Orthorhombic La5Co2Al2Sn from first principles

The starting structure is that of La5Ni2Al3 (Cmcm), with Ni replaced by Co, and the Al on one of its sites replaced by Sn.

Method
VASP relaxed the atoms and the lattice in PBE, with PBE PAW potentials (Al, Co, Sn_d, La), a 520 eV cutoff, Gaussian smearing of 0.1 eV and 4×4×3 k-points along the computed cell's own vectors. The spins are collinear and spin–orbit coupling is left out, so no moment has an orbital part. An atom's moment is the part within a sphere round it, so the atoms' moments needn't add up to the cell's.

Computing times, on virtual CPUs of a shared Intel Xeon server
Method | k-points | Work | Runs | Total CPU time
PBE (VASP) | 4×4×3 | 1 cell of 20 atoms, relaxed | 5 | 11 h
A total includes any relaxation, mostly from another method's geometry, and further runs for band edges, spin states, other properties or references, whose cells and meshes can differ.

The PBE formation energy is against the pure elements, each relaxed by the same method, and has no fitted corrections. In a test on known compounds, such values lay typically 0.05 eV per atom from measured enthalpies, and over 0.18 in one case of ten. It doesn't show whether the crystal is stable against other compounds.

Structure
The crystal is orthorhombic (Cmcm). Its 20-atom cell in extended XYZ format, in Å:
20
Lattice="7.1541 -3.4036 0 7.1541 3.4036 0 0 0 10.814" pbc="T T T"
Al 2.115 0 5.407
Al 2.115 0 0
Al 12.193 0 5.407
Al 12.193 0 0
Co 7.154 2.297 0.66
Co 7.154 2.297 4.747
Co 7.154 -2.297 6.067
Co 7.154 -2.297 10.154
Sn 7.154 0.636 2.703
Sn 7.154 -0.636 8.11
La 8.904 0 5.407
La 4.068 -1.87 8.11
La 5.404 0 0
La 5.404 0 5.407
La 10.241 1.87 2.703
La 8.904 0 0
La 7.154 -2.799 2.703
La 4.068 1.87 2.703
La 10.241 -1.87 8.11
La 7.154 2.799 8.11

Spin moments in μB, in the same order of atoms:
PBE: 0.00 0.00 0.00 0.00 0.00 0.00 0.00 0.00 0.00 0.00 0.00 0.00 0.00 0.00 0.00 0.00 0.00 0.00 0.00 0.00

Results
Property | Method and value
Net spin moment of the 20-atom cell | PBE gives 0.00 μB
Formation energy | PBE gives −0.374 eV/atom
Volume | PBE gives 26.33 Å³ per atom

In PBE the state given has no atom with a moment of 0.1 μB or more, and no gap or one of under 0.1 eV. Its spins started with sizes of 2.5 μB on Co. The crystal was first relaxed from a start with parallel spins, and two other patterns of signs were then tried at that geometry. Both ended with much the same moments as the first. An order that wasn't tried may lie lower. The relaxation kept the symmetry of the atoms and their starting spins. Any distortions of under 0.02 Å were then averaged out.